Relaxed structures: Cu2ZnO4

In Cu2ZnO4, every Zn atom was replaced by Mg, Cd or Hg. Each began in the structure of Cu2ZnO4, and the atoms and the lattice relaxed within its symmetry.

Cu2ZnO4 (I41/amd), relaxed in r2SCAN+D4:
{"group": "I4_1/amd", "origin": 2, "cell": {"a": 5.395, "c": 10.347}, "sites": [["Cu", "8d", 0, 0, 0.5], ["O", "16h", 0, 0.0218, 0.2497], ["Zn", "4a", 0, 0.25, 0.875]]}

Cu2MgO4 (I41/amd), relaxed in r2SCAN:
{"group": "I4_1/amd", "origin": 2, "cell": {"a": 5.409, "c": 10.755}, "sites": [["Cu", "8d", 0, 0, 0.5], ["Mg", "4a", 0, 0.25, 0.875], ["O", "16h", 0, 0.0241, 0.2466]]}

Cu2MgO4 (I41/amd), relaxed in PBEsol:
{"group": "I4_1/amd", "origin": 2, "cell": {"a": 5.401, "c": 10.872}, "sites": [["Cu", "8d", 0, 0, 0.5], ["Mg", "4a", 0, 0.25, 0.875], ["O", "16h", 0, 0.0235, 0.247]]}

Cu2MgO4 (I41/amd), relaxed in r2SCAN+D4:
{"group": "I4_1/amd", "origin": 2, "cell": {"a": 5.401, "c": 10.608}, "sites": [["Cu", "8d", 0, 0, 0.5], ["Mg", "4a", 0, 0.25, 0.875], ["O", "16h", 0, 0.0237, 0.2478]]}

Cu2CdO4 (I41/amd), relaxed in r2SCAN:
{"group": "I4_1/amd", "origin": 2, "cell": {"a": 5.452, "c": 11.534}, "sites": [["Cd", "4a", 0, 0.25, 0.875], ["Cu", "8d", 0, 0, 0.5], ["O", "16h", 0, 0.0279, 0.2609]]}

Cu2CdO4 (I41/amd), relaxed in PBEsol:
{"group": "I4_1/amd", "origin": 2, "cell": {"a": 5.452, "c": 11.489}, "sites": [["Cd", "4a", 0, 0.25, 0.875], ["Cu", "8d", 0, 0, 0.5], ["O", "16h", 0, 0.0275, 0.261]]}

Cu2CdO4 (I41/amd), relaxed in r2SCAN+D4:
{"group": "I4_1/amd", "origin": 2, "cell": {"a": 5.438, "c": 11.381}, "sites": [["Cd", "4a", 0, 0.25, 0.875], ["Cu", "8d", 0, 0, 0.5], ["O", "16h", 0, 0.0272, 0.2625]]}

Cu2HgO4 (I41/amd), relaxed in r2SCAN+D4:
{"group": "I4_1/amd", "origin": 2, "cell": {"a": 5.437, "c": 11.584}, "sites": [["Cu", "8d", 0, 0, 0.5], ["Hg", "4a", 0, 0.25, 0.875], ["O", "16h", 0, 0.0277, 0.2664]]}

Cu2HgO4 (I41/amd), held on the lattice of Cu2ZnO4, relaxed in r2SCAN:
{"group": "I4_1/amd", "origin": 2, "cell": {"a": 5.405, "c": 10.468}, "sites": [["Cu", "8d", 0, 0, 0.5], ["Hg", "4a", 0, 0.25, 0.875], ["O", "16h", 0, 0.0265, 0.2738]]}

Cu2HgO4 (I41/amd), held on the lattice of Cu2ZnO4, relaxed in PBEsol:
{"group": "I4_1/amd", "origin": 2, "cell": {"a": 5.4, "c": 10.48}, "sites": [["Cu", "8d", 0, 0, 0.5], ["Hg", "4a", 0, 0.25, 0.875], ["O", "16h", 0, 0.025, 0.2745]]}

Cu2HgO4 (I41/amd), held on the lattice of Cu2ZnO4, relaxed in r2SCAN+D4:
{"group": "I4_1/amd", "origin": 2, "cell": {"a": 5.395, "c": 10.346}, "sites": [["Cu", "8d", 0, 0, 0.5], ["Hg", "4a", 0, 0.25, 0.875], ["O", "16h", 0, 0.0262, 0.2745]]}
